Relaxed structures: BaCoGa6

In BaCoGa6, one Co atom in 4 was replaced by Ni, Cu or Ru. All runs used one cell of 32 atoms, in which the atoms and the lattice relaxed.

BaCoGa6 (P4/mmm), relaxed in r2SCAN+rVV10:
{"group": "P4/mmm", "cell": {"a": 4.285, "c": 8.193}, "sites": [["Ba", "1a", 0, 0, 0], ["Co", "1b", 0, 0, 0.5], ["Ga", "2h", 0.5, 0.5, 0.1575], ["Ga", "4i", 0, 0.5, 0.3444]]}

BaCoGa6 (P4/mmm), relaxed in HSE06:
{"group": "P4/mmm", "cell": {"a": 4.293, "c": 8.31}, "sites": [["Ba", "1a", 0, 0, 0], ["Co", "1b", 0, 0, 0.5], ["Ga", "2h", 0.5, 0.5, 0.156], ["Ga", "4i", 0, 0.5, 0.3454]]}

Ni substituting for Co in BaCoGa6 (P4/mmm), 1 in 4, relaxed in r2SCAN:
{"group": "I4/mmm", "cell": {"a": 8.623, "c": 16.429}, "sites": [["Ba", "4d", 0, 0.5, 0.25], ["Ba", "4e", 0, 0, 0.2501], ["Co", "2b", 0, 0, 0.5], ["Co", "4c", 0, 0.5, 0], ["Ga", "16m", 0.25, 0.25, 0.329], ["Ga", "16n", 0, 0.2494, 0.4222], ["Ga", "16n", 0, 0.2539, 0.0784], ["Ni", "2a", 0, 0, 0]]}

Ni substituting for Co in BaCoGa6 (P4/mmm), 1 in 4, relaxed in PBEsol:
{"group": "I4/mmm", "cell": {"a": 8.536, "c": 16.376}, "sites": [["Ba", "4d", 0, 0.5, 0.25], ["Ba", "4e", 0, 0, 0.2501], ["Co", "2b", 0, 0, 0.5], ["Co", "4c", 0, 0.5, 0], ["Ga", "16m", 0.25, 0.25, 0.3279], ["Ga", "16n", 0, 0.2494, 0.4218], ["Ga", "16n", 0, 0.2536, 0.0788], ["Ni", "2a", 0, 0, 0]]}

Ni substituting for Co in BaCoGa6 (P4/mmm), 1 in 4, relaxed in r2SCAN+rVV10:
{"group": "I4/mmm", "cell": {"a": 8.582, "c": 16.349}, "sites": [["Ba", "4d", 0, 0.5, 0.25], ["Ba", "4e", 0, 0, 0.2501], ["Co", "2b", 0, 0, 0.5], ["Co", "4c", 0, 0.5, 0], ["Ga", "16m", 0.25, 0.25, 0.1712], ["Ga", "16n", 0, 0.2494, 0.422], ["Ga", "16n", 0, 0.2537, 0.0785], ["Ni", "2a", 0, 0, 0]]}

Ni substituting for Co in BaCoGa6 (P4/mmm), 1 in 4, relaxed in HSE06:
{"group": "I4/mmm", "cell": {"a": 8.611, "c": 16.564}, "sites": [["Ba", "4d", 0, 0.5, 0.25], ["Ba", "4e", 0, 0, 0.2497], ["Co", "2b", 0, 0, 0.5], ["Co", "4c", 0, 0.5, 0], ["Ga", "16m", 0.2498, 0.2498, 0.3281], ["Ga", "16n", 0, 0.2489, 0.4225], ["Ga", "16n", 0, 0.2551, 0.0783], ["Ni", "2a", 0, 0, 0]]}

Cu substituting for Co in BaCoGa6 (P4/mmm), 1 in 4, relaxed in r2SCAN:
{"group": "I4/mmm", "cell": {"a": 8.685, "c": 16.325}, "sites": [["Ba", "4d", 0, 0.5, 0.25], ["Ba", "4e", 0, 0, 0.2491], ["Co", "2b", 0, 0, 0.5], ["Co", "4c", 0, 0.5, 0], ["Cu", "2a", 0, 0, 0], ["Ga", "16m", 0.2497, 0.2497, 0.3293], ["Ga", "16n", 0, 0.2484, 0.4219], ["Ga", "16n", 0, 0.262, 0.0797]]}

Cu substituting for Co in BaCoGa6 (P4/mmm), 1 in 4, relaxed in PBEsol:
{"group": "I4/mmm", "cell": {"a": 8.59, "c": 16.29}, "sites": [["Ba", "4d", 0, 0.5, 0.25], ["Ba", "4e", 0, 0, 0.2494], ["Co", "2b", 0, 0, 0.5], ["Co", "4c", 0, 0.5, 0], ["Cu", "2a", 0, 0, 0], ["Ga", "16m", 0.2496, 0.2496, 0.3281], ["Ga", "16n", 0, 0.2485, 0.4215], ["Ga", "16n", 0, 0.2608, 0.0802]]}

Cu substituting for Co in BaCoGa6 (P4/mmm), 1 in 4, relaxed in r2SCAN+rVV10:
{"group": "I4/mmm", "cell": {"a": 8.642, "c": 16.252}, "sites": [["Ba", "4d", 0, 0.5, 0.25], ["Ba", "4e", 0, 0, 0.2493], ["Co", "2b", 0, 0, 0.5], ["Co", "4c", 0, 0.5, 0], ["Cu", "2a", 0, 0, 0], ["Ga", "16m", 0.2497, 0.2497, 0.3291], ["Ga", "16n", 0, 0.2485, 0.4218], ["Ga", "16n", 0, 0.2613, 0.0798]]}

Cu substituting for Co in BaCoGa6 (P4/mmm), 1 in 4, relaxed in HSE06:
{"group": "I4/mmm", "cell": {"a": 8.685, "c": 16.464}, "sites": [["Ba", "4d", 0, 0.5, 0.25], ["Ba", "4e", 0, 0, 0.2486], ["Co", "2b", 0, 0, 0.5], ["Co", "4c", 0, 0.5, 0], ["Cu", "2a", 0, 0, 0], ["Ga", "16m", 0.2494, 0.2494, 0.3284], ["Ga", "16n", 0, 0.2478, 0.4222], ["Ga", "16n", 0, 0.265, 0.0799]]}

Ru substituting for Co in BaCoGa6 (P4/mmm), 1 in 4, relaxed in r2SCAN (doubtful: two programs disagree under PBEsol):
{"group": "I4/mmm", "cell": {"a": 8.668, "c": 16.454}, "sites": [["Ba", "4d", 0, 0.5, 0.25], ["Ba", "4e", 0, 0, 0.2478], ["Co", "2b", 0, 0, 0.5], ["Co", "4c", 0, 0.5, 0], ["Ga", "16m", 0.2495, 0.2495, 0.3287], ["Ga", "16n", 0, 0.2499, 0.4224], ["Ga", "16n", 0, 0.2582, 0.0785], ["Ru", "2a", 0, 0, 0]]}

Ru substituting for Co in BaCoGa6 (P4/mmm), 1 in 4, relaxed in PBEsol (doubtful: two programs disagree under PBEsol):
{"group": "I4/mmm", "cell": {"a": 8.579, "c": 16.414}, "sites": [["Ba", "4d", 0, 0.5, 0.25], ["Ba", "4e", 0, 0, 0.2478], ["Co", "2b", 0, 0, 0.5], ["Co", "4c", 0, 0.5, 0], ["Ga", "16m", 0.2494, 0.2494, 0.3275], ["Ga", "16n", 0, 0.2498, 0.422], ["Ga", "16n", 0, 0.2579, 0.0791], ["Ru", "2a", 0, 0, 0]]}

Ru substituting for Co in BaCoGa6 (P4/mmm), 1 in 4, relaxed in r2SCAN+rVV10:
{"group": "I4/mmm", "cell": {"a": 8.623, "c": 16.39}, "sites": [["Ba", "4d", 0, 0.5, 0.25], ["Ba", "4e", 0, 0, 0.2478], ["Co", "2b", 0, 0, 0.5], ["Co", "4c", 0, 0.5, 0], ["Ga", "16m", 0.2495, 0.2495, 0.3284], ["Ga", "16n", 0, 0.2499, 0.4222], ["Ga", "16n", 0, 0.2583, 0.0788], ["Ru", "2a", 0, 0, 0]]}

Ru substituting for Co in BaCoGa6 (P4/mmm), 1 in 4, relaxed in HSE06:
{"group": "I4/mmm", "cell": {"a": 8.644, "c": 16.624}, "sites": [["Ba", "4d", 0, 0.5, 0.25], ["Ba", "4e", 0, 0, 0.2467], ["Co", "2b", 0, 0, 0.5], ["Co", "4c", 0, 0.5, 0], ["Ga", "16m", 0.2494, 0.2494, 0.3277], ["Ga", "16n", 0, 0.2502, 0.4227], ["Ga", "16n", 0, 0.2577, 0.078], ["Ru", "2a", 0, 0, 0]]}
